Relaxed structures from a DFT study of Ba on Zn's site in ZnInGaO4 (R3m)

They can include metastable forms and reference structures, such as a clean host or a free molecule. Learned potentials proposed many of the starting structures, and made any amorphous part.

A periodic cell (BaGa9In9O36Zn8, charge +1, net moment 1 μB), relaxed in DD-RSH-CAM:
63
Lattice="-4.966 -8.6013 0 4.966 -8.6013 0 -1.6553 -4.7785 8.5883" pbc="T T T"
Zn -0.021 -11.457 0.039
Zn -0.002 -5.733 0.043
O -1.647 -12.466 0.59
O 1.648 -12.425 0.59
O -2.87 -9.808 0.592
O 0.036 -9.545 0.589
O -1.689 -6.691 0.572
O 1.665 -6.697 0.564
O -0.017 -3.793 0.571
O -0.001 -15.058 0.676
O 3.094 -9.681 0.68
O 0.061 -17.242 2.468
Ga 1.624 -12.408 2.517
O -3.292 -11.425 2.497
O -0.038 -11.446 2.459
O -1.686 -8.64 2.5
Ga -1.669 -6.715 2.519
Ga 1.657 -6.691 2.527
O -0.004 -5.732 2.504
Ga 0.015 -3.8 2.519
Ga -0.016 -15.256 2.558
O -1.691 -14.32 2.582
O 1.671 -14.33 2.624
Ga -1.662 -12.419 2.566
O 3.311 -11.49 2.625
Ga -0.01 -9.554 2.566
Ga 3.266 -9.566 2.56
O 1.621 -8.579 2.584
Ga -3.287 -9.573 2.765
O -4.861 -12.374 4.418
O 1.527 -12.352 4.414
O -1.646 -6.806 4.417
O -1.637 -18.09 4.471
O -3.298 -15.299 4.484
O -0.051 -15.345 4.47
O -1.672 -12.401 4.51
O -0.031 -9.555 4.511
O -3.327 -9.548 4.609
In 1.61 -14.339 5.313
In 3.29 -11.428 5.317
In 0.007 -5.737 5.323
In -1.67 -14.327 5.54
In 1.64 -8.593 5.542
In -0.026 -17.188 5.647
In -3.317 -11.471 5.603
In -0.022 -11.456 5.576
In -1.656 -8.594 5.605
O -1.688 -4.76 6.108
O -1.687 -16.228 6.627
O -3.362 -13.383 6.585
O 0.007 -13.394 6.567
O -5.02 -10.542 6.593
O 1.67 -10.512 6.567
O -3.312 -7.582 6.594
O -0.023 -7.597 6.588
O -1.667 -10.506 6.655
Ba -6.471 -13.481 8.415
Zn -0.021 -13.385 8.55
Zn -3.086 -13.298 8.504
Zn 1.65 -10.498 8.55
Zn 0.044 -7.883 8.508
Zn -0.008 -19.053 8.561
Zn 1.594 -16.278 8.562

A periodic cell (BaGa9In9O36Zn8), relaxed in r2SCAN:
63
Lattice="-4.966 -8.6013 0 4.966 -8.6013 0 -1.6553 -4.7785 8.5883" pbc="T T T"
Zn -0.014 -11.465 0.043
Zn 0.007 -5.743 0.029
O 1.685 -6.712 0.54
O -1.67 -12.417 0.571
O 1.665 -12.437 0.573
O -0.018 -9.555 0.571
O -1.684 -6.687 0.553
O -0.023 -3.808 0.553
O 0.013 -14.89 0.705
O 2.961 -9.781 0.707
O -3.096 -9.687 0.652
O -0.027 -11.458 2.442
O -0.027 -17.195 2.486
Ga 1.635 -12.42 2.5
O -3.299 -11.481 2.528
O -1.645 -8.614 2.529
Ga -1.648 -6.72 2.505
Ga 1.655 -6.696 2.532
O 0.01 -5.746 2.482
Ga 0.025 -3.825 2.505
Ga -0.027 -15.241 2.565
O -1.71 -14.314 2.579
Ga -1.665 -12.419 2.556
Ga -3.295 -9.573 2.564
Ga -0.015 -9.559 2.556
Ga 3.246 -9.572 2.566
O 1.604 -8.573 2.58
O 1.69 -14.337 2.676
O 3.323 -11.51 2.676
O -4.84 -12.417 4.418
O 1.513 -12.348 4.41
O -1.605 -6.811 4.418
O -1.662 -18.081 4.482
O -3.266 -15.323 4.497
O -0.076 -15.335 4.481
O -1.638 -12.418 4.514
O -3.33 -9.552 4.498
O -0.003 -9.585 4.514
In 1.628 -14.358 5.269
In 3.312 -11.442 5.27
In 0.046 -5.766 5.39
In -0.001 -17.208 5.601
In -1.663 -14.326 5.601
In -3.299 -11.471 5.564
In -0.012 -11.467 5.615
In -1.652 -8.618 5.564
In 1.638 -8.608 5.601
O -1.671 -4.775 6.054
O -3.348 -13.385 6.619
O 0.055 -13.413 6.6
O -5.009 -10.554 6.576
O 1.706 -10.552 6.599
O -3.301 -7.595 6.576
O -0.02 -7.618 6.62
O -1.655 -16.252 6.651
O -1.675 -10.506 6.654
Ba 3.206 -13.329 8.39
Zn -4.933 -10.458 8.524
Zn -3.348 -7.711 8.524
Zn -3.275 -13.391 8.582
Zn -0.09 -13.399 8.558
Zn 1.623 -10.433 8.556
Zn 0.022 -7.68 8.582

A periodic cell (BaGa9In9O36Zn8), relaxed in DD-RSH-CAM:
63
Lattice="-4.966 -8.6013 0 4.966 -8.6013 0 -1.6553 -4.7785 8.5883" pbc="T T T"
Zn -0.008 -11.468 0.04
Zn 0.008 -5.741 0.012
O -1.652 -12.443 0.581
O 1.664 -12.442 0.59
O 0.007 -9.558 0.582
O -1.669 -6.695 0.568
O 1.676 -6.708 0.56
O -0.005 -3.81 0.567
O 0.016 -14.971 0.691
O 3.014 -9.752 0.7
O -3.042 -9.717 0.676
O 0.006 -17.218 2.479
Ga 1.643 -12.421 2.51
O -3.287 -11.501 2.542
O -0.022 -11.46 2.462
O -1.619 -8.611 2.543
Ga -1.64 -6.724 2.516
Ga 1.667 -6.701 2.535
O 0.018 -5.748 2.51
Ga 0.033 -3.827 2.517
Ga -0.009 -15.26 2.556
O -1.69 -14.33 2.581
O 1.695 -14.341 2.642
Ga -1.654 -12.434 2.552
O 3.331 -11.512 2.64
Ga -3.255 -9.593 2.573
Ga 0.003 -9.561 2.553
Ga 3.265 -9.577 2.563
O 1.624 -8.579 2.586
O -4.855 -12.407 4.427
O 1.538 -12.366 4.411
O -1.617 -6.793 4.426
O -1.647 -18.112 4.474
O -3.279 -15.312 4.499
O -0.039 -15.331 4.471
O -1.63 -12.43 4.513
O -3.312 -9.559 4.498
O 0.013 -9.58 4.516
In 1.639 -14.353 5.308
In 3.313 -11.448 5.31
In 0.033 -5.753 5.379
In -3.295 -11.475 5.545
In -1.647 -8.613 5.541
In 0.005 -17.211 5.579
In -1.653 -14.339 5.57
In -0.001 -11.471 5.576
In 1.661 -8.607 5.569
O -1.667 -4.773 6.093
O -1.648 -16.25 6.625
O -3.329 -13.387 6.593
O 0.038 -13.406 6.579
O -4.986 -10.541 6.566
O -1.66 -10.509 6.622
O 1.693 -10.538 6.578
O -3.299 -7.617 6.568
O -0.005 -7.629 6.59
Ba -1.673 -4.787 8.401
Zn -4.937 -10.467 8.544
Zn -3.35 -7.712 8.546
Zn -4.914 -16.304 8.574
Zn -3.245 -13.399 8.575
Zn -0.064 -13.4 8.56
Zn 1.64 -10.462 8.56
